Relaxed structures: MgYSc4

Films of MgYSc4 were cut with (110) or (101) faces. Each has the bulk's composition, and bare surfaces. The in-plane lattice was held at the bulk's, and all atoms relaxed.

MgYSc4 (P4/mmm), relaxed in PBEsol:
{"group": "P4/mmm", "cell": {"a": 3.307, "c": 13.484}, "sites": [["Mg", "1d", 0.5, 0.5, 0.5], ["Sc", "2g", 0, 0, 0.3393], ["Sc", "2h", 0.5, 0.5, 0.1791], ["Y", "1a", 0, 0, 0]]}

The (110) surface of MgYSc4 (P4/mmm), 9.4 Å film, relaxed in r2SCAN:
24
Lattice="13.2995 0 0 0 4.8277 0 0 0 20.0161" pbc="T T F"
Y 0 2.414 6.39
Mg 6.65 0 6.534
Sc 2.495 0 6.591
Sc 10.804 0 6.591
Sc 4.632 2.414 6.625
Sc 8.668 2.414 6.625
Sc 2.404 2.414 8.726
Sc 10.895 2.414 8.726
Y 0 0 8.752
Sc 4.542 0 8.802
Sc 8.758 0 8.802
Mg 6.65 2.414 8.892
Mg 6.65 0 11.124
Sc 4.542 2.414 11.214
Sc 8.758 2.414 11.214
Sc 2.404 0 11.29
Sc 10.895 0 11.29
Y 0 2.414 11.264
Sc 4.632 0 13.391
Sc 8.668 0 13.391
Sc 2.495 2.414 13.425
Sc 10.804 2.414 13.425
Mg 6.65 2.414 13.482
Y 0 0 13.627

The (110) surface of MgYSc4 (P4/mmm), 9.4 Å film, relaxed in PBEsol:
24
Lattice="13.4844 0 0 0 4.6775 0 0 0 20.0161" pbc="T T F"
Y 0 2.339 6.456
Sc 2.454 0 6.673
Mg 6.742 0 6.669
Sc 11.031 0 6.673
Sc 4.619 2.339 6.711
Sc 8.865 2.339 6.711
Y 0 0 8.781
Sc 4.524 0 8.844
Sc 8.96 0 8.844
Sc 2.377 2.339 8.777
Sc 11.107 2.339 8.777
Mg 6.742 2.339 8.923
Mg 6.742 0 11.093
Sc 2.377 0 11.239
Sc 11.107 0 11.239
Y 0 2.339 11.235
Sc 4.524 2.339 11.172
Sc 8.96 2.339 11.172
Sc 4.619 0 13.305
Sc 8.865 0 13.305
Sc 2.454 2.339 13.343
Mg 6.742 2.339 13.347
Sc 11.031 2.339 13.343
Y 0 0 13.56

The (101) surface of MgYSc4 (P4/mmm), 9.6 Å film, relaxed in r2SCAN:
18
Lattice="13.7298 0 0 0 3.4137 0 0 0 21.6043" pbc="T T F"
Sc 8.972 0 6.653
Sc 2.142 1.707 6.711
Mg 6.018 1.707 7.198
Y 12.858 0 7.337
Sc 3.801 0 8.764
Sc 10.193 1.707 8.832
Sc 7.574 0 9.475
Sc 1.214 1.707 9.619
Y 12.172 0 10.802
Mg 5.307 1.707 10.802
Sc 9.399 1.707 11.985
Sc 3.04 0 12.129
Sc 6.812 0 12.84
Sc 0.42 1.707 12.772
Y 11.485 0 14.267
Mg 4.596 1.707 14.407
Sc 8.471 1.707 14.893
Sc 1.641 0 14.951

The (101) surface of MgYSc4 (P4/mmm), 9.6 Å film, relaxed in PBEsol:
18
Lattice="13.8841 0 0 0 3.3075 0 0 0 21.6043" pbc="T T F"
Sc 8.967 0 6.745
Sc 2.026 1.654 6.8
Y 12.981 0 7.417
Mg 6.069 1.654 7.383
Sc 3.693 0 8.829
Sc 10.348 1.654 8.856
Sc 7.782 0 9.58
Sc 1.128 1.654 9.662
Y 12.308 0 10.802
Mg 5.366 1.654 10.802
Sc 9.605 1.654 11.942
Sc 2.95 0 12.025
Sc 0.384 1.654 12.748
Sc 7.04 0 12.775
Y 11.636 0 14.188
Mg 4.663 1.654 14.221
Sc 8.706 1.654 14.804
Sc 1.765 0 14.859
